Relaxed structures: Nb6NiCu

One point defect at a time was put into Nb6NiCu: Ni vacancy; Cu vacancy; Nb vacancy (next to 2 Cu, 10 Nb and 2 Ni). The perfect cell has 32 atoms. Its lattice was held, and the atoms relaxed.

Nb6NiCu (I4/mmm), relaxed in PBEsol:
{"group": "I4/mmm", "cell": {"a": 4.633, "c": 11.874}, "sites": [["Cu", "2b", 0, 0, 0.5], ["Nb", "4e", 0, 0, 0.251], ["Nb", "8g", 0, 0.5, 0.1205], ["Ni", "2a", 0, 0, 0]]}

A neutral Ni vacancy in Nb6NiCu (I4/mmm), 32-atom cell, relaxed in r2SCAN:
{"group": "I4/mmm", "cell": {"a": 6.597, "c": 23.995}, "sites": [["Cu", "4c", 0, 0.5, 0], ["Cu", "4e", 0, 0, 0.2501], ["Nb", "4e", 0, 0, 0.1259], ["Nb", "4e", 0, 0, 0.3758], ["Nb", "8g", 0, 0.5, 0.1244], ["Nb", "16m", 0.2462, 0.2462, 0.06], ["Nb", "16m", 0.2491, 0.2491, 0.3107], ["Ni", "2b", 0, 0, 0.5], ["Ni", "4d", 0, 0.5, 0.25]]}

A neutral Ni vacancy in Nb6NiCu (I4/mmm), 32-atom cell, relaxed in PBEsol:
{"group": "I4/mmm", "cell": {"a": 6.552, "c": 23.747}, "sites": [["Cu", "4c", 0, 0.5, 0], ["Cu", "4e", 0, 0, 0.2502], ["Nb", "4e", 0, 0, 0.1258], ["Nb", "4e", 0, 0, 0.3759], ["Nb", "8g", 0, 0.5, 0.1243], ["Nb", "16m", 0.2464, 0.2464, 0.0598], ["Nb", "16m", 0.2491, 0.2491, 0.3107], ["Ni", "2b", 0, 0, 0.5], ["Ni", "4d", 0, 0.5, 0.25]]}

A neutral Cu vacancy in Nb6NiCu (I4/mmm), 32-atom cell, relaxed in r2SCAN:
{"group": "I4/mmm", "cell": {"a": 6.597, "c": 23.995}, "sites": [["Cu", "2b", 0, 0, 0.5], ["Cu", "4d", 0, 0.5, 0.25], ["Nb", "4e", 0, 0, 0.1257], ["Nb", "4e", 0, 0, 0.377], ["Nb", "8g", 0, 0.5, 0.1252], ["Nb", "16m", 0.2445, 0.2445, 0.0598], ["Nb", "16m", 0.2488, 0.2488, 0.3107], ["Ni", "4c", 0, 0.5, 0], ["Ni", "4e", 0, 0, 0.2508]]}

A neutral Cu vacancy in Nb6NiCu (I4/mmm), 32-atom cell, relaxed in PBEsol:
{"group": "I4/mmm", "cell": {"a": 6.552, "c": 23.747}, "sites": [["Cu", "2b", 0, 0, 0.5], ["Cu", "4d", 0, 0.5, 0.25], ["Nb", "4e", 0, 0, 0.1255], ["Nb", "4e", 0, 0, 0.3773], ["Nb", "8g", 0, 0.5, 0.1252], ["Nb", "16m", 0.2445, 0.2445, 0.0596], ["Nb", "16m", 0.2488, 0.2488, 0.3107], ["Ni", "4c", 0, 0.5, 0], ["Ni", "4e", 0, 0, 0.2508]]}

A neutral Nb vacancy (next to 2 Cu, 10 Nb and 2 Ni) in Nb6NiCu (I4/mmm), 32-atom cell, relaxed in r2SCAN:
31
Lattice="4.6649 4.6649 0 4.6649 -4.6649 0 0 4.6649 -11.9977" pbc="T T T"
Cu 2.332 2.42 -11.996
Cu 2.332 6.91 -11.996
Nb 4.665 2.332 -10.56
Nb 6.997 4.665 -10.633
Nb 4.665 6.997 -10.56
Nb 2.332 4.665 -10.457
Nb 4.687 0 -8.98
Nb 6.997 2.312 -8.99
Nb 2.332 2.353 -8.99
Nb 4.643 4.665 -8.98
Nb 6.997 4.665 -7.551
Nb 4.665 2.332 -7.455
Nb 4.665 6.997 -7.455
Nb 2.332 4.665 -7.216
Cu 4.547 0 -6
Ni 2.332 2.109 -6.03
Ni 6.997 2.556 -6.03
Cu 4.782 4.665 -6
Nb 4.665 -2.332 -4.579
Nb 4.665 2.332 -4.579
Nb 2.332 0 -4.454
Nb 4.711 0 -3.049
Nb 6.997 2.299 -3.037
Nb 2.332 2.366 -3.037
Nb 4.619 4.665 -3.049
Nb 4.665 -2.332 -1.482
Nb 4.665 2.332 -1.482
Nb 2.332 0 -1.435
Nb 6.997 0 -1.304
Ni 0.186 0 -0.021
Ni 4.478 0 -0.021

A neutral Nb vacancy (next to 2 Cu, 10 Nb and 2 Ni) in Nb6NiCu (I4/mmm), 32-atom cell, relaxed in PBEsol:
31
Lattice="4.6333 4.6333 0 4.6333 -4.6333 0 0 4.6333 -11.8736" pbc="T T T"
Nb 4.633 2.317 -10.45
Nb 6.95 4.633 -10.502
Nb 4.633 6.95 -10.45
Nb 2.317 4.633 -10.369
Nb 4.651 0 -8.886
Nb 2.317 2.334 -8.901
Nb 6.95 2.299 -8.901
Nb 4.615 4.633 -8.886
Nb 4.633 2.317 -7.381
Nb 6.95 4.633 -7.434
Nb 4.633 6.95 -7.381
Nb 2.317 4.633 -7.185
Ni 2.317 2.179 -5.96
Ni 6.95 2.454 -5.96
Cu 4.577 0 -5.923
Cu 4.689 4.633 -5.923
Nb 4.633 -2.317 -4.525
Nb 4.633 2.317 -4.525
Nb 2.317 0 -4.423
Nb 4.671 0 -3.018
Nb 2.317 2.345 -3.007
Nb 6.95 2.288 -3.007
Nb 4.595 4.633 -3.018
Nb 4.633 -2.317 -1.466
Nb 4.633 2.317 -1.466
Nb 2.317 0 -1.419
Nb 6.95 0 -1.316
Cu 2.317 -2.251 -0.001
Ni 0.136 0 -0.019
Ni 4.497 0 -0.019
Cu 2.317 2.251 -0.001
